Relaxed structures: SnSSe

A uniaxial stress strained SnSSe along [010]. Positive strain is tensile. Indices refer to the conventional cell of the ordered crystal (Cm). On the hexagonal axes of the simpler crystal in which S and Se aren't told apart, [010] is of the type <11-20>. The atoms and the rest of the lattice relaxed, so that the only stress is the imposed one.

SnSSe (Cm), relaxed in PBE+D3(BJ) (VASP):
{"group": "Cm", "cell": {"a": 24.537, "b": 3.756, "c": 6.496, "beta": 105.28}, "sites": [["S", "2a", 0.1915, 0, 0.5248], ["S", "2a", 0.314, 0, 0.9815], ["S", "2a", 0.3141, 0.5, 0.4792], ["S", "2a", 0.4355, 0.5, 0.2668], ["Se", "2a", 0.0653, 0, 0.7296], ["Se", "2a", 0.0663, 0.5, 0.2356], ["Se", "2a", 0.1842, 0.5, 0.0171], ["Se", "2a", 0.4292, 0, 0.7654], ["Sn", "2a", 0.2524, 0, 0.2538], ["Sn", "2a", 0.2528, 0.5, 0.751], ["Sn", "2a", 0.4964, 0, 0.4946], ["Sn", "2a", 0.4983, 0.5, 0.0006]]}

SnSSe (Cm), -2% uniaxial strain along [010], relaxed in PBE+D3(BJ) (VASP):
12
Lattice="3.678 0.0001 0.0003 -0.0001 -6.5255 -0.0149 -1.8335 3.2269 -11.921" pbc="T T T"
Se 0.007 -2.185 -10.353
Se 1.846 1.044 -10.371
Se 0.002 -4.372 -7.543
S 1.841 -1.11 -7.362
Sn 1.84 -3.271 -5.912
Sn 0.001 -0.028 -5.9
S 0.001 -2.2 -4.44
S 1.84 1.075 -4.438
Se 1.84 -1.075 -1.687
S 0.001 -4.371 -1.547
Sn 0.001 -6.512 -0.053
Sn 1.84 -3.275 -0.095

SnSSe (Cm), -1% uniaxial strain along [010], relaxed in PBE+D3(BJ) (VASP):
12
Lattice="3.7155 0.0001 0.0004 -0.0001 -6.5118 -0.0087 -1.8524 3.2315 -11.8777" pbc="T T T"
Se 0.007 -2.173 -10.31
Se 1.865 1.05 -10.33
Se 0.001 -4.358 -7.51
S 1.858 -1.1 -7.332
Sn 1.858 -3.258 -5.887
Sn 0 -0.023 -5.875
S 0 -2.191 -4.42
S 1.858 1.079 -4.42
Se 1.86 -1.07 -1.682
S 0.002 -4.359 -1.537
Sn 1.86 -3.267 -0.091
Sn 0.002 -6.497 -0.048

SnSSe (Cm), +1% uniaxial strain along [010], relaxed in PBE+D3(BJ) (VASP):
12
Lattice="3.7906 0.0001 0.0002 -0.0001 -6.4827 0.0024 -1.8892 3.237 -11.7951" pbc="T T T"
Se 1.902 1.06 -10.253
Se 0.006 -2.15 -10.229
Se 0.002 -4.329 -7.45
S 1.898 -1.083 -7.275
Sn 1.898 -3.235 -5.84
Sn 0.003 -0.014 -5.828
S 0.002 -2.172 -4.384
S 1.898 1.087 -4.386
Se 1.896 -1.062 -1.671
S 0 -4.335 -1.519
Sn 1.896 -3.253 -0.083
Sn 0.001 -6.467 -0.04

SnSSe (Cm), +2% uniaxial strain along [010], relaxed in PBE+D3(BJ) (VASP):
12
Lattice="3.8281 0.0001 0.0002 -0.0001 -6.4679 0.0061 -1.9079 3.2363 -11.7475" pbc="T T T"
Se 0.005 -2.141 -10.184
Se 1.919 1.062 -10.209
Se 0.004 -4.316 -7.418
S 1.918 -1.076 -7.244
Sn 1.918 -3.224 -5.815
Sn 0.004 -0.012 -5.802
S 0.004 -2.164 -4.364
S 1.918 1.089 -4.366
Se 1.913 -1.057 -1.666
S -0.001 -4.323 -1.512
Sn 1.913 -3.245 -0.08
Sn -0.001 -6.452 -0.037

SnSSe (Cm), +2% uniaxial strain along [010], other dimensions held, relaxed in PBE+D3(BJ) (VASP):
12
Lattice="3.8281 -0.0001 0.0004 0.0003 -6.5025 -0.0048 -1.9086 3.2339 -11.8265" pbc="T T T"
Se 0.005 -2.174 -10.274
Se 1.919 1.051 -10.291
Se 0.003 -4.348 -7.466
S 1.918 -1.093 -7.287
Sn 1.918 -3.251 -5.862
Sn 0.003 -0.022 -5.846
S 0.003 -2.186 -4.411
S 1.917 1.083 -4.41
Se 1.914 -1.065 -1.667
S 0 -4.344 -1.516
Sn 0 -6.486 -0.05
Sn 1.913 -3.262 -0.082
